BaAlAsO3F2 (P-62c)

This crystal was built from BaAlBO3F2 (P-62c) by replacing B by As.

How was it computed?
VASP relaxed the cell in PBEsol, with PBE PAW potentials (O, F, Al, As, Ba_sv_GW), a 520 eV cutoff, Gaussian smearing of 0.02 eV. That geometry also served for the hybrid HSE06@PBE (GPAW). A copy was also relaxed with the machine-learned potential SevenNet-l3i5.

Computing times, on virtual CPUs of a shared server
Method | k-points | One run
PBEsol (VASP) | 6×6×3 | not given
HSE06@PBE (GPAW) | 4×4×2 | 4.5 min on 6 CPUs
SevenNet-l3i5 | n/a | 1.5 s on 1 CPU
One run is the wall time to compute the 16-atom cell from scratch, at fixed geometry with those k-points, plus any analysis of its bands, orbitals and charges, which differs between methods.

The cell's proportions changed by 28% as it relaxed. A machine-learned potential finds that this structure, once disturbed, distorts and gains at least 162 meV per atom.

Where are the atoms?
The crystal is hexagonal (P-62c). Its primitive cell in extended XYZ format, in Å:
16
Lattice="-2.7885 4.8298 0 -2.7885 -4.8298 0 0 0 8.3449" pbc="T T T"
As -2.788 1.61 6.259
As -2.788 -1.61 2.086
O -4.571 1.502 2.086
O -1.99 -3.208 6.259
O -1.99 3.208 2.086
O -4.571 -1.502 6.259
O -1.804 -0.12 6.259
O -1.804 0.12 2.086
F -2.788 -1.61 4.329
F -2.788 1.61 4.016
F -2.788 1.61 0.157
F -2.788 -1.61 8.188
Al -2.788 -1.61 6.259
Al -2.788 1.61 2.086
Ba 0 0 4.172
Ba 0 0 0

What does the calculation predict?
Property | Method and value
Band gap (eV) | PBEsol gives 2.31, HSE06@PBE gives 3.47
Formation energy (eV/atom) | PBEsol gives −2.531, SevenNet-l3i5 gives −2.490
Volume per atom (Å³) | PBEsol gives 14.05, SevenNet-l3i5 gives 14.60
Harmonic-mean electron mass (m_e) | PBEsol gives 1.650

In PBEsol the gap is indirect; the valence edge is mainly O p.

What is known of its stability?
At 0 K, SevenNet-l3i5 finds it unstable, with imaginary vibration at the zone centre (down to 115i cm⁻¹).